Relaxed structures: VFeBr6

Biaxial strain was applied to a sheet of VFeBr6 in its plane. Positive strain is tensile. Only the atoms relaxed in the strained cells.

A sheet of VFeBr6, spin-polarized, not the ground state, relaxed in PBEsol (VASP):
8
Lattice="6.3562 0 0 -3.1781 5.5046 0 0 0 15.8922" pbc="T T F"
Br -1.101 1.965 6.51
Br 2.027 3.569 6.51
Br -0.926 5.475 6.51
Fe 3.178 1.835 7.946
V 0 3.67 7.946
Br 1.101 1.965 9.381
Br -2.027 3.569 9.381
Br 0.926 5.475 9.381

A sheet of VFeBr6, -1.6% biaxial strain in its plane, spin-polarized, not the ground state, relaxed in PBEsol (VASP):
8
Lattice="6.2548 0 0 -3.1274 5.4168 0 0 0 15.8922" pbc="T T F"
Br -1.07 1.899 6.504
Br 2.018 3.541 6.504
Br -0.948 5.394 6.504
Fe 3.127 1.806 7.946
V 0 3.611 7.946
Br 1.07 1.899 9.388
Br -2.018 3.541 9.388
Br 0.948 5.394 9.388

A sheet of VFeBr6, -0.8% biaxial strain in its plane, spin-polarized, not the ground state, relaxed in PBEsol (VASP):
8
Lattice="6.3057 0 0 -3.1528 5.4609 0 0 0 15.8922" pbc="T T F"
Br 2.3 0.057 6.559
Br 5.106 1.964 6.559
Br 2.052 3.44 6.559
Fe 3.153 1.82 7.946
V 0 3.641 7.946
Br 4.006 0.057 9.333
Br 1.199 1.964 9.333
Br 4.254 3.44 9.333

A sheet of VFeBr6, +0.8% biaxial strain in its plane, spin-polarized, not the ground state, relaxed in PBEsol (VASP):
8
Lattice="6.4074 0 0 -3.2037 5.549 0 0 0 15.8922" pbc="T T F"
Br -1.118 1.998 6.515
Br 2.032 3.582 6.515
Br -0.915 5.518 6.515
Fe 3.204 1.85 7.946
V 0 3.699 7.946
Br 1.118 1.998 9.377
Br -2.032 3.582 9.377
Br 0.915 5.518 9.377

A sheet of VFeBr6, +1.6% biaxial strain in its plane, spin-polarized, not the ground state, relaxed in PBEsol (VASP):
8
Lattice="6.4582 0 0 -3.2291 5.593 0 0 0 15.8922" pbc="T T F"
Br -1.136 2.032 6.518
Br 2.038 3.594 6.518
Br -0.902 5.561 6.518
Fe 3.229 1.864 7.946
V 0 3.729 7.946
Br 1.136 2.032 9.374
Br -2.038 3.594 9.374
Br 0.902 5.561 9.374
